Relaxed structures from a DFT study of B on O's site in BeO (P63mc)

They can include metastable forms and reference structures, such as a clean host or a free molecule. Learned potentials proposed many of the starting structures, and made any amorphous part.

A periodic cell (BBe112O111, charge +3), relaxed in r2SCAN:
224
Lattice="-1.3454 11.6517 -4.3705 -9.4179 6.991 4.3705 9.4179 -2.3303 8.741" pbc="T T T"
O -1.343 8.554 -2.724
O -2.697 10.875 -2.679
O -0.016 10.898 -2.748
O -4.081 13.223 -2.689
Be -1.347 10.088 -2.164
Be -2.826 12.375 -2.107
O -1.339 5.406 -0.534
O -0.001 7.749 -0.534
O -2.682 7.762 -0.539
O -4.034 10.096 -0.529
O -1.343 10.094 -0.532
O 1.332 10.096 -0.548
O -5.391 12.428 -0.525
O -2.699 12.434 -0.537
O -6.731 14.757 -0.535
O -0.024 2.861 -0.189
Be -2.699 6.224 0.001
Be -0.001 6.206 0.012
Be -4.022 8.539 -0.004
Be -1.34 8.534 0.005
Be 1.337 8.535 0.001
Be -5.365 10.876 0.005
Be -2.688 10.859 0.014
Be -0.008 10.856 0.011
Be 2.665 10.873 -0.006
Be -6.731 13.218 0.009
Be -4.057 13.213 0.02
Be -1.355 13.204 -0.003
Be -8.076 15.528 -0.004
Be -5.4 15.542 0.008
Be -9.409 17.847 -0.034
Be -1.444 3.937 0.054
B -0.418 1.793 0.732
O -5.38 6.212 1.641
O -6.683 8.548 1.599
O -4.021 8.546 1.645
O 4.042 8.548 1.646
O -8.06 10.874 1.617
O -2.691 10.876 1.649
O -0.001 10.876 1.644
O 2.69 10.872 1.644
O -9.422 13.195 1.65
O -1.349 13.2 1.631
O -8.081 15.533 1.647
O -4.048 3.888 1.651
O -1.385 3.913 1.686
O 1.337 3.891 1.697
O -2.694 6.222 1.653
O -0.005 6.214 1.663
O 2.684 6.216 1.653
O -1.34 8.545 1.653
O 1.345 8.545 1.65
O -5.386 10.873 1.651
O -6.741 13.198 1.659
O -4.045 13.201 1.651
O -5.396 15.532 1.652
Be 1.502 0.682 2.237
Be -2.736 3.132 2.235
Be 2.695 3.113 2.204
Be -4.038 5.443 2.186
Be 4.033 5.441 2.184
Be -1.361 5.487 2.213
Be 1.349 5.47 2.209
Be -5.333 7.762 2.171
Be -2.682 7.778 2.186
Be 0.001 7.776 2.188
Be 2.688 7.773 2.182
Be -6.71 10.098 2.175
Be -4.031 10.1 2.183
Be -1.346 10.098 2.185
Be 1.341 10.096 2.181
Be 4.019 10.089 2.176
Be -8.082 12.431 2.196
Be -5.39 12.425 2.19
Be -2.696 12.424 2.184
Be -0.002 12.423 2.179
Be -4.059 14.747 2.177
Be -9.422 14.756 2.186
Be -6.739 14.751 2.189
Be -8.065 17.066 2.177
Be -0.025 3.249 2.266
O -8.019 7.734 3.694
O 1.331 0.78 3.803
O 4.019 0.779 3.821
O -0.013 3.111 3.838
O 2.689 3.107 3.837
O 5.376 3.116 3.83
O -6.728 5.428 3.822
O -4.038 5.44 3.837
O 4.042 5.452 3.832
O -5.379 7.768 3.821
O -2.69 7.769 3.842
O 0.003 7.768 3.848
O 2.704 7.779 3.837
O 5.418 7.816 3.841
O -6.752 10.086 3.828
O -4.044 10.098 3.83
O -1.348 10.095 3.835
O 1.35 10.096 3.833
O 4.066 10.109 3.83
O -8.099 12.371 3.849
O -5.395 12.418 3.839
O -2.697 12.426 3.831
O -0.001 12.422 3.826
O -6.74 14.745 3.838
O -4.052 14.745 3.823
O -2.702 3.114 3.857
O -1.347 5.446 3.858
O 1.341 5.447 3.854
Be -6.71 8.543 4.337
Be -2.694 15.424 4.308
Be 2.691 1.563 4.375
Be 5.347 1.575 4.361
Be -1.368 3.895 4.389
Be 1.357 3.891 4.375
Be 4.039 3.896 4.365
Be -5.383 6.212 4.356
Be -2.701 6.222 4.37
Be -0.001 6.225 4.376
Be 2.702 6.225 4.364
Be 5.389 6.224 4.366
Be -1.346 8.55 4.362
Be 1.35 8.548 4.363
Be 6.759 8.509 4.44
Be -4.035 8.55 4.358
Be 4.046 8.55 4.372
Be -8.029 10.864 4.445
Be -5.378 10.872 4.369
Be -2.696 10.873 4.363
Be -0.003 10.871 4.361
Be 2.676 10.877 4.364
Be 5.287 10.931 4.42
Be -6.734 13.194 4.375
Be -4.048 13.187 4.37
Be -1.344 13.177 4.361
Be 1.344 13.191 4.358
Be -5.4 15.522 4.365
O 6.707 -0.763 5.981
O 2.688 1.547 6.008
O 5.38 1.552 6.014
O -1.352 3.889 6.038
O 1.347 3.878 6.012
O 4.041 3.882 6.01
O 6.73 3.886 6.019
O -5.395 6.217 6.01
O -2.697 6.21 6.036
O 2.697 6.214 6.014
O 5.385 6.219 6.014
O -6.76 8.543 5.993
O -4.048 8.549 6.008
O -1.348 8.546 6.033
O 1.337 8.542 6.033
O 4.038 8.55 6.02
O -5.397 10.872 6.018
O -2.701 10.879 6.014
O -0.007 10.876 6.013
O 2.681 10.871 6.013
O -4.041 13.213 6.022
O -1.348 13.204 6.014
O 1.346 13.189 6.011
O -2.684 15.518 5.982
O -0.009 6.217 6.073
Be 4.03 0.773 6.547
Be 6.71 0.784 6.545
Be 0.005 3.09 6.533
Be 2.703 3.097 6.54
Be 5.381 3.111 6.549
Be -4.059 5.427 6.54
Be -1.369 5.429 6.518
Be 1.375 5.421 6.517
Be 4.049 5.43 6.54
Be -5.366 7.764 6.543
Be -2.709 7.778 6.524
Be -0.006 7.791 6.511
Be 2.698 7.765 6.532
Be -4.043 10.106 6.548
Be -1.355 10.118 6.536
Be 1.333 10.112 6.539
Be -2.697 12.429 6.55
Be -0.004 12.424 6.549
Be -1.339 14.737 6.542
Be 8.07 3.124 6.552
Be 6.731 5.44 6.552
Be 5.363 7.747 6.572
Be 3.986 10.088 6.578
Be 2.681 12.422 6.556
Be -4.044 14.758 6.559
O 4.038 0.771 8.198
O 6.726 0.776 8.208
O 0.006 3.087 8.179
O 2.703 3.093 8.186
O 5.387 3.105 8.203
O -4.061 5.433 8.19
O 1.369 5.422 8.189
O 4.054 5.431 8.189
O -2.72 7.782 8.177
O 2.707 7.769 8.183
O -1.356 10.114 8.191
O 1.344 10.11 8.193
O -2.691 12.441 8.203
O -0.005 12.431 8.202
O -1.348 14.78 8.196
O -1.348 5.433 8.308
O 0 7.768 8.306
O 8.272 -1.413 8.549
Be 0.052 6.183 8.512
Be 5.348 1.571 8.742
Be 1.363 3.835 8.693
Be 4.042 3.879 8.726
Be 2.74 6.219 8.695
Be -2.791 6.262 8.676
Be -1.438 8.603 8.676
Be 1.434 8.596 8.681
Be -2.704 10.895 8.736
Be -0.005 10.886 8.735
Be -1.344 13.199 8.738
Be -1.403 5.406 10.235
Be -0.006 7.829 10.242
O 1.363 3.839 10.338
O -1.37 8.552 10.354
O -0.004 6.214 10.452
Be 1.558 5.311 10.808
Be 2.719 3.065 10.911
Be 0.081 6.164 12.019

A periodic cell (BBe112O111, charge -2, net moment 1 μB), relaxed in r2SCAN:
224
Lattice="-1.3454 11.6517 -4.3705 -9.4179 6.991 4.3705 9.4179 -2.3303 8.741" pbc="T T T"
O -1.349 8.549 -2.722
O -2.739 10.847 -2.732
O 0.075 10.777 -2.734
O -4.169 13.21 -2.736
Be -1.341 10.154 -2.194
Be -2.83 12.462 -2.169
O -0.007 3.158 -0.621
O -1.355 5.458 -0.548
O -2.696 7.778 -0.541
O -0.002 7.776 -0.538
O -4.055 10.085 -0.533
O -1.346 10.109 -0.533
O 1.371 10.071 -0.525
O -5.416 12.426 -0.527
O -2.784 12.386 -0.503
O -6.727 14.755 -0.537
Be 0.004 1.556 -0.029
Be -1.336 3.878 -0.003
Be -2.694 6.226 -0.006
Be -0.006 6.22 -0.005
Be 1.351 8.541 0.002
Be -4.043 8.551 -0.004
Be -1.348 8.564 -0.009
Be -5.386 10.877 -0.002
Be -2.695 10.891 0.011
Be 0.011 10.879 0.022
Be -6.737 13.204 0.002
Be -4.036 13.203 0.02
Be -8.07 15.537 -0.004
O -4.055 3.896 1.649
O 1.343 3.94 1.637
O -1.419 4.001 1.633
O -5.388 6.221 1.645
O -0.008 6.24 1.649
O -2.715 6.253 1.645
O -6.718 8.556 1.622
O -4.043 8.554 1.648
O 4.034 8.551 1.648
O -8.067 10.882 1.627
O -9.424 13.206 1.646
O -8.055 15.504 1.646
B 0.037 1.534 1.706
O 2.691 6.228 1.652
O 1.347 8.545 1.655
O -1.35 8.552 1.65
O -5.384 10.876 1.651
O -2.695 10.865 1.667
O 0 10.859 1.675
O 2.688 10.877 1.653
O -6.729 13.199 1.651
O -4.051 13.21 1.669
O -5.381 15.532 1.65
O -1.348 13.201 1.794
Be 1.469 0.696 2.18
Be -2.683 3.103 2.173
Be 2.642 3.075 2.177
Be -0.105 3.211 2.192
Be -4.043 5.444 2.18
Be 1.342 5.45 2.186
Be 4.026 5.43 2.184
Be -1.373 5.488 2.188
Be -5.386 7.774 2.182
Be -2.702 7.788 2.182
Be -0.004 7.78 2.182
Be 2.692 7.772 2.185
Be -6.731 10.099 2.183
Be -4.038 10.107 2.187
Be -1.349 10.108 2.19
Be 1.339 10.103 2.188
Be 4.034 10.105 2.183
Be -8.076 12.427 2.185
Be -5.38 12.426 2.19
Be -2.659 12.448 2.17
Be -0.034 12.448 2.166
Be -6.72 14.745 2.185
Be -9.421 14.766 2.18
Be -4.033 14.753 2.188
Be -8.042 17.052 2.191
Be 0.022 1.54 3.543
O -8.021 7.74 3.732
O 4.075 0.771 3.846
O -2.695 3.109 3.835
O 2.685 3.102 3.838
O 5.38 3.106 3.835
O -6.714 5.428 3.825
O -4.031 5.438 3.832
O 4.028 5.437 3.836
O -1.359 5.466 3.843
O 1.347 5.46 3.841
O -5.368 7.764 3.824
O -2.69 7.778 3.835
O -0.004 7.779 3.837
O 2.686 7.773 3.836
O 5.37 7.764 3.829
O -6.736 10.095 3.83
O -4.047 10.095 3.84
O -1.352 10.103 3.847
O 1.341 10.097 3.84
O 4.022 10.098 3.824
O -8.077 12.44 3.829
O -5.393 12.423 3.842
O -6.721 14.752 3.838
O -4.038 14.754 3.84
O 1.46 0.711 3.89
O -0.01 3.21 3.865
O -2.711 12.419 3.865
O 0.015 12.421 3.864
Be -1.349 13.206 4.343
Be 4.042 -0.779 4.37
Be 2.694 1.541 4.391
Be 5.39 1.552 4.374
Be -4.03 3.879 4.365
Be -1.344 3.881 4.388
Be 1.331 3.877 4.378
Be 4.022 3.877 4.362
Be -8.07 6.241 4.371
Be -5.379 6.214 4.365
Be -2.693 6.223 4.371
Be -0.004 6.217 4.366
Be 2.685 6.217 4.368
Be 5.375 6.22 4.366
Be -6.75 8.53 4.373
Be -4.041 8.545 4.371
Be 1.342 8.549 4.368
Be -1.348 8.554 4.368
Be 4.035 8.551 4.366
Be 6.728 8.579 4.372
Be -8.102 10.858 4.373
Be -5.399 10.866 4.377
Be -2.705 10.88 4.374
Be -0.003 10.883 4.372
Be 2.687 10.875 4.369
Be -6.733 13.2 4.372
Be -4.041 13.197 4.374
Be 1.343 13.202 4.373
Be -5.377 15.531 4.37
O 6.717 -0.766 6.001
O 2.706 1.559 6.044
O 5.384 1.559 6.024
O -1.357 3.89 6.037
O 1.351 3.89 6.032
O 4.033 3.885 6.018
O 6.721 3.889 6.017
O -5.355 6.199 6.019
O -2.685 6.217 6.023
O -0.002 6.215 6.019
O 2.686 6.214 6.019
O 5.368 6.206 6.016
O -6.612 8.527 6.008
O -4.002 8.545 6.021
O -1.339 8.543 6.02
O 1.337 8.543 6.02
O 4.01 8.539 6.017
O -5.391 10.874 6.024
O -2.696 10.873 6.029
O -0.016 10.872 6.028
O 2.647 10.875 6.019
O -4.046 13.207 6.028
O -1.353 13.205 6.022
O 1.339 13.206 6.026
O -2.696 15.529 6.006
Be -0.001 3.063 6.535
Be 4.032 5.433 6.549
Be 6.726 5.45 6.548
Be 4.033 0.78 6.559
Be 6.727 0.78 6.554
Be 2.684 3.103 6.557
Be 5.377 3.111 6.553
Be 8.067 3.111 6.552
Be -4.027 5.43 6.552
Be -1.344 5.429 6.554
Be 1.342 5.429 6.551
Be -5.338 7.76 6.561
Be -2.68 7.769 6.553
Be 0 7.764 6.551
Be 2.683 7.764 6.551
Be 5.369 7.764 6.554
Be -4.048 10.099 6.553
Be -1.355 10.099 6.555
Be 1.324 10.1 6.555
Be 3.982 10.097 6.56
Be -2.697 12.432 6.551
Be -0.01 12.434 6.552
Be 2.684 12.431 6.553
Be -4.038 14.763 6.556
Be -1.349 14.762 6.552
O 8.029 -1.569 8.125
O 4.04 0.776 8.21
O 6.724 0.782 8.198
O -0.002 3.124 8.224
O 2.691 3.106 8.208
O 5.379 3.112 8.203
O -4.026 5.43 8.203
O -1.347 5.441 8.201
O 1.345 5.441 8.198
O 4.033 5.433 8.199
O -2.681 7.77 8.2
O -0.003 7.772 8.196
O 2.682 7.767 8.197
O -1.353 10.103 8.204
O 1.329 10.1 8.204
O -2.696 12.432 8.205
O -0.005 12.432 8.208
O -1.347 14.766 8.202
Be 6.741 -0.779 8.74
Be 5.385 1.554 8.743
Be -1.341 3.88 8.735
Be 1.339 3.88 8.733
Be 4.031 3.883 8.739
Be -2.69 6.216 8.734
Be -0.001 6.214 8.73
Be 2.691 6.216 8.729
Be 1.343 8.547 8.732
Be -1.348 8.55 8.734
Be -2.7 10.882 8.739
Be -0.009 10.881 8.74
Be -1.35 13.223 8.743
O 1.344 3.874 10.371
O -0.003 6.217 10.36
O -1.356 8.554 10.369
Be 2.686 3.109 10.924
Be -1.355 5.435 10.9
Be 1.356 5.433 10.89
Be -0.002 7.778 10.897

A periodic cell (BBe112O111, net moment 3 μB), relaxed in r2SCAN:
224
Lattice="-1.3454 11.6517 -4.3705 -9.4179 6.991 4.3705 9.4179 -2.3303 8.741" pbc="T T T"
O -1.345 8.542 -2.719
O -2.73 10.83 -2.716
O 0.041 10.83 -2.715
O -4.096 13.193 -2.715
Be -1.345 10.102 -2.182
Be -2.852 12.336 -2.115
O 0 3.14 -0.592
O -1.347 5.446 -0.537
O -2.692 7.772 -0.535
O 0.002 7.773 -0.535
O -4.046 10.087 -0.529
O -1.345 10.1 -0.527
O 1.356 10.087 -0.529
O -5.397 12.425 -0.529
O -2.732 12.404 -0.491
O -6.725 14.757 -0.536
Be -0.001 1.555 -0.216
Be -1.342 3.89 -0.003
Be -2.693 6.219 -0.002
Be 0 6.22 -0.004
Be -4.04 8.538 0.003
Be -1.345 8.545 0.001
Be 1.351 8.539 0.004
Be -5.388 10.871 0.004
Be -2.698 10.857 0.022
Be 0.008 10.857 0.022
Be -6.735 13.206 0.003
Be -4.056 13.208 0.021
Be -8.07 15.532 -0.002
B 0 1.554 1.645
O -2.701 6.232 1.65
O -6.719 8.548 1.638
O -8.066 10.881 1.636
O -9.419 13.204 1.649
O -1.345 13.204 1.639
O -8.062 15.52 1.65
O -4.039 3.886 1.653
O -1.365 3.941 1.655
O 1.364 3.943 1.655
O -5.384 6.215 1.651
O 0 6.231 1.652
O 2.701 6.232 1.652
O -4.037 8.547 1.653
O -1.347 8.548 1.654
O 1.349 8.547 1.655
O 4.039 8.552 1.65
O -5.382 10.874 1.654
O -2.694 10.868 1.665
O 0 10.869 1.664
O 2.689 10.877 1.653
O -6.726 13.203 1.652
O -4.043 13.206 1.663
O -5.381 15.534 1.652
Be -2.688 3.105 2.188
Be 2.686 3.106 2.191
Be -4.038 5.44 2.185
Be 4.038 5.439 2.185
Be -1.361 5.478 2.188
Be 1.361 5.479 2.189
Be -5.38 7.768 2.184
Be -2.695 7.777 2.187
Be 0.001 7.779 2.187
Be 2.698 7.778 2.187
Be -6.728 10.098 2.183
Be -4.04 10.097 2.192
Be -1.347 10.098 2.194
Be 1.347 10.099 2.191
Be 4.035 10.102 2.184
Be -8.072 12.431 2.184
Be -5.385 12.425 2.191
Be -2.689 12.429 2.183
Be -0.002 12.43 2.183
Be -9.416 14.757 2.183
Be -6.722 14.751 2.186
Be -4.039 14.758 2.19
Be -8.044 17.056 2.19
Be 1.506 0.684 2.257
Be 0 3.294 2.256
O 4.053 0.775 3.843
O -2.69 3.107 3.842
O 2.69 3.107 3.845
O 5.383 3.109 3.837
O -6.722 5.433 3.833
O -4.033 5.438 3.836
O 4.034 5.437 3.836
O -1.35 5.452 3.84
O 1.351 5.452 3.841
O -8.047 7.752 3.779
O -5.376 7.768 3.834
O -2.69 7.773 3.837
O 0 7.775 3.838
O 2.691 7.772 3.838
O 5.378 7.764 3.833
O -6.73 10.098 3.838
O -4.04 10.098 3.84
O -1.348 10.098 3.841
O 1.343 10.099 3.838
O 4.03 10.099 3.834
O -8.071 12.436 3.834
O -5.383 12.426 3.84
O -2.692 12.428 3.837
O 0 12.428 3.837
O -6.722 14.758 3.836
O -4.038 14.757 3.836
O 1.388 0.753 3.88
O 0 3.154 3.88
Be 0 1.553 4.332
Be 4.043 -0.779 4.373
Be 2.712 1.557 4.392
Be 5.392 1.557 4.375
Be -4.037 3.884 4.37
Be -1.358 3.899 4.391
Be 1.358 3.9 4.391
Be 4.038 3.884 4.371
Be -8.067 6.215 4.369
Be -5.379 6.213 4.367
Be -2.694 6.222 4.373
Be 0 6.222 4.372
Be 2.696 6.221 4.374
Be 5.38 6.212 4.369
Be -6.727 8.541 4.369
Be -4.034 8.547 4.372
Be -1.345 8.548 4.373
Be 1.345 8.548 4.372
Be 4.036 8.546 4.368
Be 6.724 8.546 4.367
Be -8.076 10.88 4.369
Be -5.384 10.874 4.377
Be -2.693 10.876 4.372
Be -0.003 10.876 4.371
Be 2.687 10.875 4.372
Be 5.38 10.871 4.369
Be -6.724 13.208 4.372
Be -4.037 13.204 4.371
Be -1.346 13.204 4.367
Be -5.379 15.536 4.372
Be -2.69 15.529 4.361
O 6.72 -0.772 6.007
O 2.698 1.554 6.034
O 5.385 1.553 6.026
O -1.351 3.888 6.032
O 1.352 3.887 6.033
O 4.035 3.879 6.023
O 6.725 3.884 6.021
O -5.368 6.208 6.022
O -2.687 6.217 6.023
O 0 6.214 6.022
O 2.69 6.213 6.024
O 5.372 6.198 6.02
O -6.669 8.534 6.026
O -4.018 8.546 6.021
O -1.34 8.545 6.023
O 1.342 8.544 6.023
O 4.024 8.537 6.022
O -5.381 10.876 6.025
O -2.692 10.878 6.022
O -0.006 10.877 6.021
O 2.672 10.874 6.021
O -4.035 13.204 6.022
O -1.346 13.206 6.02
O 1.343 13.203 6.021
O -2.691 15.528 6.006
Be 0.001 3.102 6.549
Be 4.04 0.777 6.562
Be 6.731 0.778 6.554
Be 2.695 3.105 6.563
Be 5.383 3.106 6.557
Be 8.071 3.111 6.553
Be -4.028 5.433 6.556
Be -1.345 5.439 6.558
Be 1.346 5.438 6.558
Be 4.033 5.428 6.555
Be 6.727 5.437 6.554
Be 5.356 7.735 6.56
Be -5.34 7.763 6.561
Be -2.682 7.771 6.554
Be 0.001 7.768 6.554
Be 2.684 7.765 6.555
Be -4.035 10.1 6.556
Be -1.348 10.101 6.553
Be 1.334 10.1 6.554
Be 3.994 10.091 6.56
Be -2.69 12.43 6.555
Be -0.003 12.429 6.555
Be 2.688 12.428 6.555
Be -4.037 14.758 6.552
Be -1.346 14.759 6.551
O 8.045 -1.568 8.148
O 4.039 0.775 8.211
O 6.73 0.776 8.209
O 0.001 3.105 8.2
O 2.694 3.106 8.208
O 5.383 3.107 8.208
O -4.031 5.435 8.205
O -1.345 5.438 8.206
O 1.346 5.437 8.206
O 4.035 5.432 8.204
O -2.686 7.77 8.201
O 0 7.77 8.204
O 2.688 7.766 8.203
O -1.347 10.101 8.202
O 1.34 10.1 8.204
O -2.692 12.43 8.207
O 0 12.43 8.206
O -1.344 14.761 8.208
Be 2.692 1.553 8.741
Be 5.383 1.554 8.745
Be 1.346 3.877 8.733
Be 4.036 3.881 8.743
Be -2.692 6.219 8.733
Be 0.001 6.215 8.731
Be 2.694 6.214 8.734
Be 1.348 8.548 8.733
Be -1.347 8.55 8.733
Be -2.69 10.877 8.741
Be -0.003 10.877 8.74
Be -1.345 13.207 8.742
O 1.347 3.875 10.378
O 0 6.216 10.383
O -1.35 8.552 10.378
Be 2.692 3.103 10.923
Be -1.364 5.427 10.886
Be 1.364 5.427 10.887
Be 0.001 7.79 10.887

A periodic cell (BBe112O111, charge +2, net moment 1 μB), relaxed in r2SCAN:
224
Lattice="-1.3454 11.6517 -4.3705 -9.4179 6.991 4.3705 9.4179 -2.3303 8.741" pbc="T T T"
O -1.343 8.545 -2.728
O -2.686 10.879 -2.739
O -0.004 10.878 -2.74
O -3.989 13.224 -2.742
Be -1.344 10.089 -2.192
Be -2.773 12.36 -2.161
O -2.676 12.442 -0.565
O -1.327 5.4 -0.519
O -2.68 7.764 -0.539
O -0.002 7.758 -0.534
O -4.025 10.104 -0.544
O -1.344 10.101 -0.545
O 1.334 10.101 -0.545
O -5.368 12.436 -0.544
O -6.722 14.756 -0.535
O 0 2.819 -0.062
Be -2.694 6.224 0.005
Be 0 6.219 0.022
Be -4.022 8.548 -0.006
Be -1.342 8.546 0
Be 1.339 8.547 0.001
Be -5.361 10.882 -0.005
Be -2.679 10.872 -0.001
Be -0.007 10.871 0.002
Be 2.676 10.878 -0.007
Be -6.718 13.214 -0.002
Be -4.036 13.217 0.007
Be -8.07 15.525 -0.005
Be -9.41 17.83 -0.026
Be -1.436 3.923 0.097
B -0.001 2.02 1.117
O -5.379 6.216 1.646
O -6.699 8.552 1.62
O -4.029 8.557 1.645
O 4.035 8.553 1.645
O -8.064 10.873 1.639
O -5.384 10.879 1.647
O -2.69 10.886 1.641
O -0.005 10.884 1.643
O 2.68 10.883 1.642
O -4.038 13.208 1.646
O -1.347 13.213 1.637
O -8.077 15.532 1.647
O -5.392 15.539 1.65
O -4.033 3.887 1.653
O -1.386 3.981 1.719
O 1.384 3.98 1.719
O -2.7 6.247 1.654
O 0 6.243 1.672
O 2.7 6.245 1.654
O -1.344 8.559 1.651
O 1.343 8.558 1.652
O -9.418 13.194 1.656
O -6.733 13.2 1.653
Be 1.426 0.707 2.208
Be -2.704 3.135 2.222
Be 2.702 3.134 2.222
Be -4.036 5.447 2.188
Be 4.035 5.442 2.189
Be -1.371 5.528 2.228
Be 1.369 5.527 2.228
Be -5.351 7.767 2.174
Be -2.69 7.796 2.188
Be -0.001 7.799 2.196
Be 2.692 7.792 2.188
Be -6.712 10.098 2.181
Be -4.031 10.108 2.179
Be -1.347 10.109 2.186
Be 1.338 10.109 2.184
Be 4.005 10.1 2.174
Be -8.075 12.435 2.192
Be -5.383 12.431 2.184
Be -2.691 12.435 2.182
Be -0.004 12.433 2.182
Be -9.42 14.757 2.184
Be -6.733 14.758 2.183
Be -4.052 14.759 2.187
Be -8.067 17.074 2.179
Be -0.002 3.403 2.365
O -8.009 7.698 3.724
O 1.331 0.791 3.803
O 4.021 0.784 3.823
O 5.38 3.11 3.836
O -6.719 5.42 3.826
O -4.035 5.444 3.837
O 4.032 5.439 3.838
O -5.377 7.772 3.827
O -2.692 7.784 3.842
O 2.69 7.781 3.841
O 5.373 7.753 3.825
O -6.749 10.094 3.84
O -4.042 10.105 3.83
O -1.347 10.107 3.837
O 1.344 10.105 3.837
O 4.032 10.105 3.827
O -5.393 12.425 3.836
O -2.695 12.43 3.829
O 0 12.432 3.829
O -6.739 14.755 3.833
O -4.053 14.751 3.829
O -2.69 3.116 3.852
O 2.689 3.116 3.852
O 0 3.165 3.904
O -1.347 5.471 3.868
O 1.346 5.471 3.868
O -0.001 7.786 3.851
O -8.091 12.391 3.85
Be -6.715 8.534 4.34
Be 6.719 8.51 4.344
Be 5.369 10.866 4.34
Be -2.702 15.502 4.341
Be 0 1.576 4.366
Be 2.689 1.564 4.375
Be 5.363 1.562 4.366
Be -4.044 3.892 4.376
Be -1.371 3.92 4.417
Be 1.369 3.92 4.417
Be 4.043 3.891 4.377
Be -5.381 6.212 4.361
Be -2.702 6.235 4.381
Be -0.001 6.244 4.397
Be 2.702 6.233 4.381
Be 5.38 6.207 4.364
Be 4.037 8.547 4.36
Be -4.035 8.556 4.364
Be -1.347 8.559 4.374
Be 1.345 8.558 4.373
Be -5.37 10.879 4.371
Be -2.692 10.88 4.367
Be -0.001 10.882 4.366
Be 2.686 10.879 4.364
Be -6.723 13.215 4.375
Be -4.041 13.198 4.366
Be -1.347 13.196 4.362
Be 1.348 13.198 4.364
Be -5.393 15.535 4.363
Be -7.983 10.914 4.466
O 6.698 -0.767 5.991
O 2.686 1.557 6.014
O 5.382 1.554 6.019
O -1.358 3.897 6.043
O 1.354 3.897 6.043
O 4.045 3.886 6.022
O 6.737 3.878 6.025
O -5.394 6.222 6.013
O -2.702 6.223 6.03
O 2.7 6.223 6.031
O 5.389 6.214 6.016
O -1.344 8.546 6.039
O 1.344 8.547 6.039
O -6.776 8.563 5.998
O -4.053 8.551 6.015
O 4.05 8.554 6.013
O -5.387 10.876 6.022
O -2.694 10.872 6.018
O 0.004 10.873 6.019
O 2.705 10.876 6.016
O -4.042 13.195 6.016
O -1.345 13.194 6.013
O 1.353 13.194 6.015
O -2.701 15.503 5.981
O -0.001 6.227 6.058
Be -5.379 7.767 6.548
Be -2.707 7.776 6.544
Be 0 7.779 6.548
Be 2.705 7.775 6.543
Be 5.378 7.754 6.549
Be -1.346 10.11 6.546
Be 1.35 10.11 6.545
Be -2.693 12.422 6.549
Be 0.003 12.423 6.548
Be -4.054 14.735 6.544
Be -1.346 14.733 6.532
Be 4.03 0.78 6.551
Be 6.712 0.778 6.551
Be -0.002 3.109 6.551
Be 2.703 3.107 6.557
Be 5.386 3.109 6.556
Be 8.076 3.113 6.563
Be -4.049 5.438 6.55
Be -1.362 5.444 6.556
Be 1.36 5.444 6.556
Be 4.048 5.436 6.552
Be 6.732 5.436 6.552
Be -4.037 10.104 6.555
Be 4.032 10.098 6.55
Be 2.694 12.427 6.555
O 8.009 -1.622 8.094
O 4.043 0.778 8.201
O 6.748 0.774 8.21
O -0.001 3.101 8.193
O 2.705 3.101 8.199
O 5.394 3.104 8.209
O -4.051 5.44 8.197
O -1.35 5.436 8.221
O 1.351 5.435 8.222
O 4.051 5.437 8.199
O -2.707 7.774 8.196
O 2.708 7.774 8.195
O -1.346 10.104 8.202
O 1.352 10.104 8.199
O -2.691 12.426 8.203
O 0.001 12.423 8.202
O -1.345 14.751 8.187
O 0.001 7.756 8.299
Be 5.369 1.556 8.743
Be 1.355 3.85 8.712
Be 4.045 3.882 8.735
Be -2.722 6.222 8.716
Be 0.001 6.159 8.652
Be 2.723 6.221 8.716
Be -1.406 8.578 8.694
Be 1.408 8.577 8.694
Be -2.696 10.882 8.739
Be 0.002 10.88 8.739
Be -1.344 13.194 8.731
O 1.355 3.85 10.352
Be 0.001 7.788 10.381
O -1.352 8.542 10.38
O 0 6.205 10.514
Be -1.476 5.359 10.832
Be 1.475 5.358 10.832
Be 2.707 3.081 10.915
Be 0 6.048 12.3
